Relaxed structures: TaS2

Biaxial strain was applied to a sheet of TaS2 in its plane. Positive strain is tensile. Only the atoms relaxed in the strained cells.

A sheet of TaS2, relaxed in WC (Quantum ESPRESSO):
3
Lattice="1.6522 -2.8997 0 1.6851 2.8807 0 0 0 16.5111" pbc="T T F"
S 1.709 1.048 6.723
Ta 1.698 -0.878 8.256
S 1.687 -2.805 9.789

A sheet of TaS2, +1% biaxial strain in its plane, relaxed in PBE (GPAW):
3
Lattice="1.6897 -2.9654 0 1.7233 2.946 0 0 0 16.5111" pbc="T T F"
S 1.748 1.072 6.736
Ta 1.737 -0.898 8.256
S 1.726 -2.869 9.775

A sheet of TaS2, +1% biaxial strain in its plane, relaxed in WC (Quantum ESPRESSO):
3
Lattice="1.6687 -2.9286 0 1.7019 2.9095 0 0 0 16.5111" pbc="T T F"
S 1.726 1.059 6.737
Ta 1.715 -0.887 8.256
S 1.704 -2.833 9.774

A sheet of TaS2, +2% biaxial strain in its plane, relaxed in PBE (GPAW):
3
Lattice="1.7064 -2.9948 0 1.7404 2.9752 0 0 0 16.5111" pbc="T T F"
S 1.765 1.083 6.751
Ta 1.754 -0.907 8.256
S 1.743 -2.897 9.76

A sheet of TaS2, +2% biaxial strain in its plane, relaxed in WC (Quantum ESPRESSO):
3
Lattice="1.6852 -2.9576 0 1.7188 2.9383 0 0 0 16.5111" pbc="T T F"
S 1.743 1.069 6.752
Ta 1.732 -0.896 8.256
S 1.721 -2.861 9.759

A sheet of TaS2, +4% biaxial strain in its plane, relaxed in PBE (GPAW):
3
Lattice="1.7399 -3.0535 0 1.7745 3.0335 0 0 0 16.5111" pbc="T T F"
S 1.8 1.104 6.782
Ta 1.788 -0.925 8.256
S 1.777 -2.954 9.729

A sheet of TaS2, +4% biaxial strain in its plane, relaxed in WC (Quantum ESPRESSO):
3
Lattice="1.7183 -3.0156 0 1.7525 2.9959 0 0 0 16.5111" pbc="T T F"
S 1.778 1.09 6.783
Ta 1.766 -0.914 8.256
S 1.755 -2.917 9.728

A sheet of TaS2, +4% biaxial strain in its plane, relaxed in r2SCAN (VASP):
3
Lattice="1.7442 -3.0611 0 1.7789 3.0411 0 0 0 16.5111" pbc="T T F"
S 1.804 1.107 6.805
Ta 1.793 -0.927 8.256
S 1.781 -2.961 9.706
